Relaxed structures: PdSn4

In PdSn4, a fraction x of the Pd atoms was replaced by Ni. Every composition used one cell of 10 atoms with 2 of these sites, and the atoms and the lattice relaxed.

PdSn4 (Ccce), relaxed in r2SCAN (VASP):
{"group": "Ccce", "origin": 2, "cell": {"a": 6.466, "b": 11.607, "c": 6.447}, "sites": [["Pd", "4a", 0, 0.25, 0.25], ["Sn", "16i", 0.1713, 0.1237, 0.5798]]}

PdSn4 (Ccce), relaxed in BEEF-vdW (VASP):
{"group": "Ccce", "origin": 2, "cell": {"a": 6.62, "b": 11.768, "c": 6.604}, "sites": [["Pd", "4a", 0, 0.25, 0.25], ["Sn", "16i", 0.1686, 0.1255, 0.5798]]}

NiPdSn8 (C222), relaxed in r2SCAN (VASP):
{"group": "C222", "cell": {"a": 6.374, "b": 11.571, "c": 6.37}, "sites": [["Ni", "2d", 0, 0, 0.5], ["Pd", "2b", 0, 0.5, 0], ["Sn", "8l", 0.1686, 0.1255, 0.1806], ["Sn", "8l", 0.1825, 0.3758, 0.6681]]}

NiPdSn8 (C222), relaxed in BEEF-vdW (VASP):
{"group": "C222", "cell": {"a": 6.525, "b": 11.729, "c": 6.516}, "sites": [["Ni", "2d", 0, 0, 0.5], ["Pd", "2b", 0, 0.5, 0], ["Sn", "8l", 0.1647, 0.1238, 0.1797], ["Sn", "8l", 0.1786, 0.3776, 0.6664]]}

NiSn4 (Ccce), relaxed in r2SCAN (VASP):
{"group": "Ccce", "origin": 2, "cell": {"a": 6.274, "b": 11.56, "c": 6.28}, "sites": [["Ni", "4a", 0, 0.25, 0.25], ["Sn", "16i", 0.1805, 0.1261, 0.5705]]}

NiSn4 (Ccce), relaxed in BEEF-vdW (VASP):
{"group": "Ccce", "origin": 2, "cell": {"a": 6.424, "b": 11.717, "c": 6.409}, "sites": [["Ni", "4a", 0, 0.25, 0.25], ["Sn", "16i", 0.1756, 0.1278, 0.573]]}
